Crystal record: In2AsAl2N5 (R3m)

This crystal was derived from In2GaAl2N5 (R3m; itself made from InN by substitution) by replacing Ga by As.

Structure relaxed by PBEsol in the program VASP. Relaxed separately: the machine-learned potential PET-OMat-S.

Computing times, on virtual CPUs of a shared server
Method | k-points | One run
PBEsol (VASP) | 11×11×11 | 3.5 min on 2 CPUs
r2SCAN (VASP) | 11×11×11 | 3.9 min on 6 CPUs
PET-OMat-S | n/a | under 1 s on 1 CPU
One run is the wall time to compute the 10-atom cell from scratch, at fixed geometry with those k-points, plus any analysis of its bands, orbitals and charges, which differs between methods.

A machine-learned potential finds that this structure, once disturbed, distorts and gains at least 61 meV per atom. The density of states is a broadened average over interpolated bands, and can be 20% or more from the value at the Fermi level itself.

Property | PBEsol | PET-OMat-S
Formation energy (eV/atom) | −0.304 | −0.238
Volume per atom (Å³) | 13.03 | 13.48
Bulk modulus (GPa) | n/a | 128
Density of states at E_F (states/eV per atom) | 0.09 | n/a

It has no band gap in PBEsol.

At 0 K, PET-OMat-S finds it unstable, with imaginary vibration in a supercell of 40 atoms (down to 463i cm⁻¹).

data_In2AsAl2N5
_symmetry_space_group_name_H-M 'R3m'
_symmetry_Int_Tables_number 160
_cell_length_a 3.4
_cell_length_b 3.4
_cell_length_c 39.033
_cell_angle_alpha 90
_cell_angle_beta 90
_cell_angle_gamma 120
loop_
_atom_site_label
_atom_site_fract_x
_atom_site_fract_y
_atom_site_fract_z
N1 0 0 0.0422
N2 0 0 0.4527
N3 0 0 0.8474
N4 0 0 0.2577
N5 0 0 0.6541
Al1 0 0 0.7997
Al2 0 0 0.6038
As1 0 0 0.9938
In1 0 0 0.3971
In2 0 0 0.2015